Relaxed structures: NbV

The outermost plane of V on both faces of a (010) film of NbV was replaced by Ti, Cr or W. The film has 12 atoms in its cell. They relaxed, at the in-plane lattice that an earlier step gave it.

A (010) film of NbV, about 14 Å thick ({110} on the underlying cubic axes), relaxed in PBE (GPAW):
12
Lattice="3.2108 0 0 0 4.2654 0 0 0 24.5969" pbc="T T F"
Nb 0 2.133 6.491
V 1.605 0 6.733
V 0 0 8.8
Nb 1.605 2.133 8.819
V 1.605 0 11.092
Nb 0 2.133 11.142
V 0 0 13.504
Nb 1.605 2.133 13.455
V 1.605 0 15.797
Nb 0 2.133 15.778
V 0 0 17.864
Nb 1.605 2.133 18.106

A (010) film of NbV, about 14 Å thick ({110} on the underlying cubic axes), with Ti for the outermost V, relaxed in PBE (GPAW):
12
Lattice="3.2108 0 0 0 4.2654 0 0 0 24.6214" pbc="T T F"
Nb 0 2.133 6.473
Ti 1.605 0 6.587
Nb 1.605 2.133 8.812
V 0 0 8.863
V 1.605 0 11.129
Nb 0 2.133 11.139
V 0 0 13.492
Nb 1.605 2.133 13.482
V 1.605 0 15.758
Nb 0 2.133 15.81
Ti 0 0 18.034
Nb 1.605 2.133 18.148

A (010) film of NbV, about 14 Å thick ({110} on the underlying cubic axes), with Cr for the outermost V, spin-polarized, relaxed in PBE (GPAW):
12
Lattice="3.2108 0 0 0 4.2654 0 0 0 24.6214" pbc="T T F"
Nb 0 2.133 6.537
Cr 1.605 0 6.833
V 0 0 8.774
Nb 1.605 2.133 8.853
V 1.605 0 11.118
Nb 0 2.133 11.164
V 0 0 13.503
Nb 1.605 2.133 13.457
V 1.605 0 15.847
Nb 0 2.133 15.769
Cr 0 0 17.788
Nb 1.605 2.133 18.085

A (010) film of NbV, about 14 Å thick ({110} on the underlying cubic axes), with W for the outermost V, relaxed in PBE (GPAW):
12
Lattice="3.2108 0 0 0 4.2654 0 0 0 24.6214" pbc="T T F"
Nb 0 2.133 6.471
W 1.605 0 6.677
V 0 0 8.821
Nb 1.605 2.133 8.853
V 1.605 0 11.118
Nb 0 2.133 11.172
Nb 1.605 2.133 13.449
V 0 0 13.503
V 1.605 0 15.801
Nb 0 2.133 15.769
W 0 0 17.944
Nb 1.605 2.133 18.151
